Relaxed structures: InGaAs2

Films of InGaAs2 with (11-20) faces were cut to different thicknesses. Each has the bulk's composition, and bare surfaces. The in-plane lattice was held at the bulk's, and all atoms relaxed.

The (11-20) surface of InGaAs2 (P3m1), 4.2 Å film, relaxed in PBE (VASP):
8
Lattice="6.9528 0 0 0 7.294 0 0 0 15.1054" pbc="T T F"
As 4.588 5.977 6.151
As 0.901 3.736 6.389
Ga 6.795 5.8 7.198
In 3.374 3.937 7.289
In 3.374 0.29 7.817
Ga 6.795 2.153 7.907
As 0.901 0.089 8.716
As 4.588 2.33 8.954

The (11-20) surface of InGaAs2 (P3m1), 6.3 Å film, relaxed in PBE (VASP):
12
Lattice="6.9528 0 0 0 7.294 0 0 0 17.2107" pbc="T T F"
As 4.514 6.262 6.194
As 0.774 3.512 6.361
In 3.333 3.999 6.814
Ga 6.768 5.699 6.968
As 0.893 0.004 8.605
As 4.548 2.417 8.605
Ga 0.148 2.525 8.605
In 3.654 7.167 8.605
Ga 6.768 5.699 10.243
In 3.333 3.999 10.396
As 0.774 3.512 10.85
As 4.514 6.262 11.016

The (11-20) surface of InGaAs2 (P3m1), 8.4 Å film, relaxed in PBE (VASP):
16
Lattice="6.9528 0 0 0 7.294 0 0 0 19.3161" pbc="T T F"
As 4.51 6.204 6.128
As 0.77 3.556 6.429
In 3.309 4.027 6.955
Ga 6.714 5.705 7.067
In 3.577 7.23 8.419
As 0.863 0.008 8.621
Ga 0.097 2.463 8.574
As 4.523 2.414 8.653
As 0.863 3.655 10.695
Ga 0.097 6.11 10.742
As 4.523 6.061 10.664
In 3.577 3.583 10.897
Ga 6.714 2.058 12.249
In 3.309 0.38 12.361
As 0.77 7.203 12.887
As 4.51 2.557 13.188
